Relaxed structures: AgSn2TeSe3

One point defect at a time was put into AgSn2TeSe3: Se-on-Ag antisite; Te-on-Sn antisite (next to 6 Se); Ar interstitial. The perfect cell has 28 atoms. Its lattice was held, and the atoms relaxed.

AgSn2TeSe3 (R-3m), relaxed in r2SCAN:
{"group": "R-3m", "cell": {"a": 8.252, "c": 20.008}, "sites": [["Ag", "6c", 0, 0, 0.3982], ["Se", "18h", 0.0227, 0.5114, 0.7552], ["Sn", "3a", 0, 0, 0], ["Sn", "9d", 0, 0.5, 0.5], ["Te", "6c", 0, 0, 0.2553]]}

A neutral Se-on-Ag antisite in AgSn2TeSe3 (R-3m), 28-atom cell, relaxed in r2SCAN:
28
Lattice="4.126 7.1464 0 4.126 -7.1464 0 0 -4.7642 -13.3389" pbc="T T T"
Ag 4.03 -7.096 -12.143
Te 4.064 -2.351 -11.747
Se 4.088 -9.663 -11.645
Se 6.282 -5.863 -11.645
Se 1.819 -5.819 -11.614
Sn 6.186 -3.576 -10.073
Sn 1.939 -3.503 -10.006
Sn 3.999 0.065 -10.006
Se 4.077 -4.551 -8.514
Se 5.976 -1.262 -8.514
Se 2.12 -1.229 -8.519
Te 4.067 2.411 -8.209
Ag 4.04 -7.102 -8.002
Sn 4.237 -2.451 -6.722
Te 4.116 -7.146 -5.193
Se 2.11 -3.59 -5.065
Se 6.137 -3.548 -5.09
Se 4.16 -0.04 -5.065
Se 4.67 2.063 -3.909
Sn 4.233 -4.743 -3.468
Sn 6.22 -1.302 -3.468
Sn 2.057 -1.193 -3.371
Se 1.923 1.112 -1.787
Se 6.395 1.067 -1.793
Se 4.12 4.918 -1.787
Te 4.147 -2.399 -1.635
Ag 4.146 2.365 -1.135
Sn 4.107 -7.141 -0.094

A neutral Se-on-Ag antisite in AgSn2TeSe3 (R-3m), 28-atom cell, relaxed in PBEsol:
28
Lattice="4.0873 7.0794 0 4.0873 -7.0794 0 0 -4.7196 -13.2204" pbc="T T T"
Ag 3.947 -7.004 -12.036
Te 4.014 -2.323 -11.636
Se 4.043 -9.526 -11.528
Se 1.782 -5.753 -11.51
Se 6.179 -5.826 -11.528
Sn 6.129 -3.543 -9.984
Sn 1.902 -3.47 -9.892
Sn 3.952 0.08 -9.892
Se 4.039 -4.538 -8.439
Se 2.124 -1.231 -8.356
Se 5.945 -1.237 -8.439
Te 4.006 2.402 -8.078
Ag 4.024 -7.048 -7.93
Sn 4.237 -2.451 -6.653
Te 4.111 -7.098 -5.174
Se 6.166 -3.565 -5.075
Se 2.102 -3.526 -5.056
Se 4.1 -0.065 -5.056
Se 4.615 2.05 -3.831
Sn 4.216 -4.7 -3.462
Sn 6.174 -1.309 -3.462
Sn 2.066 -1.198 -3.36
Se 6.271 1.094 -1.861
Se 1.925 1.095 -1.786
Se 4.098 4.857 -1.786
Te 4.109 -2.377 -1.605
Ag 4.076 2.362 -1.102
Sn 8.119 0.027 -0.099

A neutral Te-on-Sn antisite (next to 6 Se) in AgSn2TeSe3 (R-3m), 28-atom cell, relaxed in r2SCAN:
{"group": "R-3m", "cell": {"a": 8.252, "c": 40.017}, "sites": [["Ag", "6c", 0, 0, 0.1991], ["Ag", "6c", 0, 0, 0.304], ["Se", "18h", 0.0205, 0.5102, 0.1228], ["Se", "18h", 0.021, 0.5105, 0.6223], ["Sn", "3b", 0, 0, 0.5], ["Sn", "18h", 0.0009, 0.5004, 0.2491], ["Te", "3a", 0, 0, 0], ["Te", "6c", 0, 0, 0.1281], ["Te", "6c", 0, 0, 0.3733]]}

A neutral Te-on-Sn antisite (next to 6 Se) in AgSn2TeSe3 (R-3m), 28-atom cell, relaxed in PBEsol:
{"group": "R-3m", "cell": {"a": 8.175, "c": 39.661}, "sites": [["Ag", "6c", 0, 0, 0.1984], ["Ag", "6c", 0, 0, 0.3042], ["Se", "18h", 0.0184, 0.5092, 0.6226], ["Se", "18h", 0.019, 0.5095, 0.1234], ["Sn", "3b", 0, 0, 0.5], ["Sn", "18h", 0.0006, 0.5003, 0.2492], ["Te", "3a", 0, 0, 0], ["Te", "6c", 0, 0, 0.1284], ["Te", "6c", 0, 0, 0.3729]]}

A neutral Ar interstitial in AgSn2TeSe3 (R-3m), 28-atom cell, relaxed in r2SCAN:
{"group": "C2", "cell": {"a": 14.293, "b": 8.252, "c": 14.164, "beta": 109.66}, "sites": [["Ag", "4c", 0.003, 0.4635, 0.7358], ["Ag", "4c", 0.0535, 0.723, 0.1514], ["Ar", "2b", 0, 0.2299, 0.5], ["Se", "4c", 0.1289, 0.449, 0.1186], ["Se", "4c", 0.1305, 0.5048, 0.6315], ["Se", "4c", 0.1312, 0.9944, 0.122], ["Se", "4c", 0.1325, 0.9644, 0.6362], ["Se", "4c", 0.1346, 0.2364, 0.3632], ["Se", "4c", 0.1389, 0.7174, 0.8793], ["Sn", "2a", 0, 0.2157, 0], ["Sn", "2b", 0, 0.7367, 0.5], ["Sn", "4c", 0.2446, 0.731, 0.7425], ["Sn", "4c", 0.2477, 0.4622, 0.9943], ["Sn", "4c", 0.2486, 0.4828, 0.4851], ["Te", "4c", 0.1192, 0.2142, 0.8638], ["Te", "4c", 0.1202, 0.7419, 0.3656]]}

A neutral Ar interstitial in AgSn2TeSe3 (R-3m), 28-atom cell, relaxed in PBEsol:
{"group": "C2", "cell": {"a": 14.159, "b": 8.175, "c": 14.038, "beta": 109.65}, "sites": [["Ag", "4c", 0.0036, 0.971, 0.238], ["Ag", "4c", 0.0534, 0.2285, 0.6506], ["Ar", "2a", 0, 0.7366, 0], ["Se", "4c", 0.1282, 0.9557, 0.619], ["Se", "4c", 0.1295, 0.0082, 0.1314], ["Se", "4c", 0.1314, 0.4976, 0.6235], ["Se", "4c", 0.1315, 0.4739, 0.1354], ["Se", "4c", 0.1326, 0.7442, 0.8639], ["Se", "4c", 0.1372, 0.2198, 0.3782], ["Sn", "2a", 0, 0.2438, 0], ["Sn", "2b", 0, 0.7191, 0.5], ["Sn", "4c", 0.2447, 0.238, 0.242], ["Sn", "4c", 0.2477, 0.9645, 0.4941], ["Sn", "4c", 0.2488, 0.9913, 0.9872], ["Te", "4c", 0.1181, 0.7172, 0.3611], ["Te", "4c", 0.1196, 0.2484, 0.864]]}
